Relaxed structures: HfAg

Films of HfAg with (001) faces were cut to different thicknesses. Each has the bulk's composition, and bare surfaces. The in-plane lattice was held at the bulk's, and all atoms relaxed.

HfAg (P4/nmm), relaxed in GAM (VASP):
{"group": "P4/nmm", "origin": 2, "cell": {"a": 3.435, "c": 6.875}, "sites": [["Ag", "2c", 0.25, 0.25, 0.3854], ["Hf", "2c", 0.25, 0.25, 0.8639]]}

HfAg (P4/nmm), relaxed in r2SCAN+SOC (our DFT code):
{"group": "P4/nmm", "origin": 2, "cell": {"a": 3.417, "c": 6.601}, "sites": [["Ag", "2c", 0.25, 0.25, 0.3854], ["Hf", "2c", 0.25, 0.25, 0.8589]]}

HfAg (P4/nmm), relaxed in rev-vdW-DF2 (CP2K):
{"group": "P4/nmm", "origin": 2, "cell": {"a": 3.425, "c": 6.618}, "sites": [["Ag", "2c", 0.25, 0.25, 0.3848], ["Hf", "2c", 0.25, 0.25, 0.8586]]}

The (001) surface of HfAg (P4/nmm), 6.5 Å film, relaxed in r2SCAN (our DFT code):
4
Lattice="3.4207 0 0 0 3.4207 0 0 0 17.6793" pbc="T T F"
Hf 1.71 0 6.537
Ag 0 1.71 8.091
Ag 1.71 0 9.588
Hf 0 1.71 11.142

The (001) surface of HfAg (P4/nmm), 6.5 Å film, relaxed in PBEsol (our DFT code):
4
Lattice="3.3972 0 0 0 3.3972 0 0 0 17.6793" pbc="T T F"
Hf 1.699 0 6.557
Ag 0 1.699 8.099
Ag 1.699 0 9.58
Hf 0 1.699 11.122

The (001) surface of HfAg (P4/nmm), 6.5 Å film, relaxed in GAM (VASP):
4
Lattice="3.4335 0 0 0 3.4335 0 0 0 17.6793" pbc="T T F"
Hf 1.717 0 6.346
Ag 0 1.717 8.082
Ag 1.717 0 9.597
Hf 0 1.717 11.334

The (001) surface of HfAg (P4/nmm), 6.5 Å film, relaxed in r2SCAN+SOC (our DFT code):
4
Lattice="3.4173 0 0 0 3.4173 0 0 0 17.6793" pbc="T T F"
Hf 1.709 0 6.538
Ag 0 1.709 8.091
Ag 1.709 0 9.588
Hf 0 1.709 11.142

The (001) surface of HfAg (P4/nmm), 6.5 Å film, relaxed in rev-vdW-DF2 (CP2K):
4
Lattice="3.4251 0 0 0 3.4251 0 0 0 17.6793" pbc="T T F"
Hf 1.713 0 6.509
Ag 0 1.713 8.084
Ag 1.713 0 9.595
Hf 0 1.713 11.17

The (001) surface of HfAg (P4/nmm), 13.1 Å film, relaxed in r2SCAN (our DFT code):
8
Lattice="3.4207 0 0 0 3.4207 0 0 0 24.205" pbc="T T F"
Hf 1.71 0 6.558
Ag 0 1.71 8.042
Ag 1.71 0 9.545
Hf 0 1.71 11.172
Hf 1.71 0 13.033
Ag 0 1.71 14.66
Ag 1.71 0 16.163
Hf 0 1.71 17.647

The (001) surface of HfAg (P4/nmm), 13.1 Å film, relaxed in PBEsol (our DFT code):
8
Lattice="3.3972 0 0 0 3.3972 0 0 0 24.205" pbc="T T F"
Hf 1.699 0 6.612
Ag 0 1.699 8.088
Ag 1.699 0 9.576
Hf 0 1.699 11.181
Hf 1.699 0 13.024
Ag 0 1.699 14.629
Ag 1.699 0 16.117
Hf 0 1.699 17.593

The (001) surface of HfAg (P4/nmm), 13.1 Å film, relaxed in GAM (VASP):
8
Lattice="3.4335 0 0 0 3.4335 0 0 0 24.205" pbc="T T F"
Hf 1.717 0 6.216
Ag 0 1.717 7.904
Ag 1.717 0 9.431
Hf 0 1.717 11.17
Hf 1.717 0 13.035
Ag 0 1.717 14.774
Ag 1.717 0 16.301
Hf 0 1.717 17.989

The (001) surface of HfAg (P4/nmm), 13.1 Å film, relaxed in r2SCAN+SOC (our DFT code):
8
Lattice="3.4173 0 0 0 3.4173 0 0 0 24.205" pbc="T T F"
Hf 1.709 0 6.559
Ag 0 1.709 8.042
Ag 1.709 0 9.547
Hf 0 1.709 11.172
Hf 1.709 0 13.033
Ag 0 1.709 14.658
Ag 1.709 0 16.163
Hf 0 1.709 17.646

The (001) surface of HfAg (P4/nmm), 13.1 Å film, relaxed in rev-vdW-DF2 (CP2K):
8
Lattice="3.4251 0 0 0 3.4251 0 0 0 24.205" pbc="T T F"
Hf 1.713 0 6.517
Ag 0 1.713 8.03
Ag 1.713 0 9.546
Hf 0 1.713 11.174
Hf 1.713 0 13.031
Ag 0 1.713 14.659
Ag 1.713 0 16.175
Hf 0 1.713 17.688

The (001) surface of HfAg (P4/nmm), 19.6 Å film, relaxed in r2SCAN (our DFT code):
12
Lattice="3.4207 0 0 0 3.4207 0 0 0 30.7307" pbc="T T F"
Hf 1.71 0 6.521
Ag 0 1.71 8.002
Ag 1.71 0 9.512
Hf 0 1.71 11.142
Hf 1.71 0 13.007
Ag 0 1.71 14.615
Ag 1.71 0 16.116
Hf 0 1.71 17.724
Hf 1.71 0 19.589
Ag 0 1.71 21.218
Ag 1.71 0 22.728
Hf 0 1.71 24.21

The (001) surface of HfAg (P4/nmm), 19.6 Å film, relaxed in PBEsol (our DFT code):
12
Lattice="3.3972 0 0 0 3.3972 0 0 0 30.7307" pbc="T T F"
Hf 1.699 0 6.61
Ag 0 1.699 8.086
Ag 1.699 0 9.579
Hf 0 1.699 11.185
Hf 1.699 0 13.033
Ag 0 1.699 14.621
Ag 1.699 0 16.109
Hf 0 1.699 17.697
Hf 1.699 0 19.546
Ag 0 1.699 21.152
Ag 1.699 0 22.645
Hf 0 1.699 24.121

The (001) surface of HfAg (P4/nmm), 19.6 Å film, relaxed in GAM (VASP):
12
Lattice="3.4335 0 0 0 3.4335 0 0 0 30.7307" pbc="T T F"
Hf 1.717 0 6.033
Ag 0 1.717 7.718
Ag 1.717 0 9.256
Hf 0 1.717 11
Hf 1.717 0 12.867
Ag 0 1.717 14.581
Ag 1.717 0 16.149
Hf 0 1.717 17.864
Hf 1.717 0 19.731
Ag 0 1.717 21.474
Ag 1.717 0 23.012
Hf 0 1.717 24.698

The (001) surface of HfAg (P4/nmm), 19.6 Å film, relaxed in r2SCAN+SOC (our DFT code):
12
Lattice="3.4173 0 0 0 3.4173 0 0 0 30.7307" pbc="T T F"
Hf 1.709 0 6.523
Ag 0 1.709 8.003
Ag 1.709 0 9.514
Hf 0 1.709 11.142
Hf 1.709 0 13.007
Ag 0 1.709 14.614
Ag 1.709 0 16.117
Hf 0 1.709 17.724
Hf 1.709 0 19.589
Ag 0 1.709 21.217
Ag 1.709 0 22.728
Hf 0 1.709 24.208

The (001) surface of HfAg (P4/nmm), 19.6 Å film, relaxed in rev-vdW-DF2 (CP2K):
12
Lattice="3.4251 0 0 0 3.4251 0 0 0 30.7307" pbc="T T F"
Hf 1.713 0 6.447
Ag 0 1.713 7.961
Ag 1.713 0 9.484
Hf 0 1.713 11.117
Hf 1.713 0 12.985
Ag 0 1.713 14.603
Ag 1.713 0 16.128
Hf 0 1.713 17.746
Hf 1.713 0 19.614
Ag 0 1.713 21.247
Ag 1.713 0 22.77
Hf 0 1.713 24.284
